Relaxed structures: Ge5SiN8

A uniaxial stress strained Ge5SiN8 along [1-100]. Positive strain is tensile. Indices refer to the conventional cell of the ordered crystal (R-3m). On the cubic axes of the simpler crystal in which Si and Ge aren't told apart, [1-100] is of the type <211>. The atoms and the rest of the lattice relaxed, so that the only stress is the imposed one.

Ge5SiN8 (R-3m), relaxed in LDA (CP2K):
{"group": "R-3m", "cell": {"a": 5.704, "c": 13.944}, "sites": [["Ge", "6c", 0, 0, 0.3737], ["Ge", "9d", 0, 0.5, 0.5], ["N", "6c", 0, 0, 0.2409], ["N", "18h", 0.0273, 0.5136, 0.7494], ["Si", "3a", 0, 0, 0]]}

Ge5SiN8 (R-3m), -1.2% uniaxial strain along [1-100], relaxed in r2SCAN (VASP):
{"group": "C2/m", "cell": {"a": 9.858, "b": 5.78, "c": 5.752, "beta": 125.17}, "sites": [["Ge", "2c", 0, 0, 0.5], ["Ge", "4f", 0.25, 0.25, 0.5], ["Ge", "4i", 0.1261, 0.5, 0.8793], ["N", "4i", 0.236, 0, 0.2489], ["N", "4i", 0.2419, 0, 0.7231], ["N", "8j", 0.0055, 0.2286, 0.2472], ["Si", "2a", 0, 0, 0]]}

Ge5SiN8 (R-3m), -1.2% uniaxial strain along [1-100], relaxed in PBEsol (VASP):
{"group": "C2/m", "cell": {"a": 9.863, "b": 5.785, "c": 5.756, "beta": 125.16}, "sites": [["Ge", "2c", 0, 0, 0.5], ["Ge", "4f", 0.25, 0.25, 0.5], ["Ge", "4i", 0.1261, 0.5, 0.8793], ["N", "4i", 0.2361, 0, 0.2487], ["N", "4i", 0.242, 0, 0.7231], ["N", "8j", 0.0053, 0.2286, 0.2468], ["Si", "2a", 0, 0, 0]]}

Ge5SiN8 (R-3m), -1.2% uniaxial strain along [1-100], relaxed in LDA (CP2K):
{"group": "C2/m", "cell": {"a": 9.762, "b": 5.722, "c": 5.693, "beta": 125.18}, "sites": [["Ge", "2c", 0, 0, 0.5], ["Ge", "4f", 0.25, 0.25, 0.5], ["Ge", "4i", 0.1261, 0.5, 0.8793], ["N", "4i", 0.2365, 0, 0.2492], ["N", "4i", 0.2417, 0, 0.7227], ["N", "8j", 0.0055, 0.2291, 0.2476], ["Si", "2a", 0, 0, 0]]}

Ge5SiN8 (R-3m), -2.4% uniaxial strain along [1-100], relaxed in r2SCAN (VASP):
{"group": "C2/m", "cell": {"a": 9.739, "b": 5.801, "c": 5.749, "beta": 125.04}, "sites": [["Ge", "2c", 0, 0, 0.5], ["Ge", "4f", 0.25, 0.25, 0.5], ["Ge", "4i", 0.126, 0.5, 0.8798], ["N", "4i", 0.2367, 0, 0.25], ["N", "4i", 0.243, 0, 0.7232], ["N", "8j", 0.0046, 0.228, 0.2463], ["Si", "2a", 0, 0, 0]]}

Ge5SiN8 (R-3m), -2.4% uniaxial strain along [1-100], relaxed in PBEsol (VASP):
{"group": "C2/m", "cell": {"a": 9.744, "b": 5.807, "c": 5.753, "beta": 125.03}, "sites": [["Ge", "2c", 0, 0, 0.5], ["Ge", "4f", 0.25, 0.25, 0.5], ["Ge", "4i", 0.1258, 0.5, 0.8799], ["N", "4i", 0.2368, 0, 0.2499], ["N", "4i", 0.2431, 0, 0.7231], ["N", "8j", 0.0044, 0.228, 0.2458], ["Si", "2a", 0, 0, 0]]}

Ge5SiN8 (R-3m), -2.4% uniaxial strain along [1-100], relaxed in LDA (CP2K):
{"group": "C2/m", "cell": {"a": 9.643, "b": 5.742, "c": 5.69, "beta": 125.05}, "sites": [["Ge", "2c", 0, 0, 0.5], ["Ge", "4f", 0.25, 0.25, 0.5], ["Ge", "4i", 0.126, 0.5, 0.8799], ["N", "4i", 0.2372, 0, 0.2503], ["N", "4i", 0.2427, 0, 0.7227], ["N", "8j", 0.0047, 0.2285, 0.2467], ["Si", "2a", 0, 0, 0]]}

Ge5SiN8 (R-3m), -3.6% uniaxial strain along [1-100], relaxed in r2SCAN (VASP):
{"group": "C2/m", "cell": {"a": 9.619, "b": 5.824, "c": 5.747, "beta": 124.92}, "sites": [["Ge", "2c", 0, 0, 0.5], ["Ge", "4f", 0.25, 0.25, 0.5], ["Ge", "4i", 0.1257, 0.5, 0.8804], ["N", "4i", 0.2375, 0, 0.2513], ["N", "4i", 0.2441, 0, 0.7233], ["N", "8j", 0.0036, 0.2274, 0.2453], ["Si", "2a", 0, 0, 0]]}

Ge5SiN8 (R-3m), -3.6% uniaxial strain along [1-100], relaxed in PBEsol (VASP):
{"group": "C2/m", "cell": {"a": 9.624, "b": 5.831, "c": 5.752, "beta": 124.91}, "sites": [["Ge", "2c", 0, 0, 0.5], ["Ge", "4f", 0.25, 0.25, 0.5], ["Ge", "4i", 0.1256, 0.5, 0.8805], ["N", "4i", 0.2377, 0, 0.2515], ["N", "4i", 0.2443, 0, 0.7232], ["N", "8j", 0.0033, 0.2272, 0.2447], ["Si", "2a", 0, 0, 0]]}

Ge5SiN8 (R-3m), -3.6% uniaxial strain along [1-100], relaxed in LDA (CP2K):
{"group": "C2/m", "cell": {"a": 9.525, "b": 5.764, "c": 5.687, "beta": 124.92}, "sites": [["Ge", "2c", 0, 0, 0.5], ["Ge", "4f", 0.25, 0.25, 0.5], ["Ge", "4i", 0.1257, 0.5, 0.8805], ["N", "4i", 0.2381, 0, 0.2517], ["N", "4i", 0.2438, 0, 0.7228], ["N", "8j", 0.0037, 0.2278, 0.2457], ["Si", "2a", 0, 0, 0]]}

Ge5SiN8 (R-3m), -3.6% uniaxial strain along [1-100], other dimensions held, relaxed in r2SCAN (VASP):
{"group": "C2/m", "cell": {"a": 9.619, "b": 5.761, "c": 5.686, "beta": 124.32}, "sites": [["Ge", "2c", 0, 0, 0.5], ["Ge", "4f", 0.25, 0.25, 0.5], ["Ge", "4i", 0.1256, 0.5, 0.8806], ["N", "4i", 0.2366, 0, 0.2492], ["N", "4i", 0.243, 0, 0.7235], ["N", "8j", 0.0046, 0.2285, 0.2461], ["Si", "2a", 0, 0, 0]]}

Ge5SiN8 (R-3m), -3.6% uniaxial strain along [1-100], other dimensions held, relaxed in PBEsol (VASP):
{"group": "C2/m", "cell": {"a": 9.624, "b": 5.764, "c": 5.69, "beta": 124.32}, "sites": [["Ge", "2c", 0, 0, 0.5], ["Ge", "4f", 0.25, 0.25, 0.5], ["Ge", "4i", 0.1254, 0.5, 0.8806], ["N", "4i", 0.2367, 0, 0.2492], ["N", "4i", 0.2431, 0, 0.7235], ["N", "8j", 0.0044, 0.2285, 0.2457], ["Si", "2a", 0, 0, 0]]}

Ge5SiN8 (R-3m), -3.6% uniaxial strain along [1-100], other dimensions held, relaxed in LDA (CP2K):
{"group": "C2/m", "cell": {"a": 9.524, "b": 5.704, "c": 5.629, "beta": 124.34}, "sites": [["Ge", "2c", 0, 0, 0.5], ["Ge", "4f", 0.25, 0.25, 0.5], ["Ge", "4i", 0.1256, 0.5, 0.8806], ["N", "4i", 0.2371, 0, 0.2496], ["N", "4i", 0.2428, 0, 0.723], ["N", "8j", 0.0047, 0.229, 0.2466], ["Si", "2a", 0, 0, 0]]}
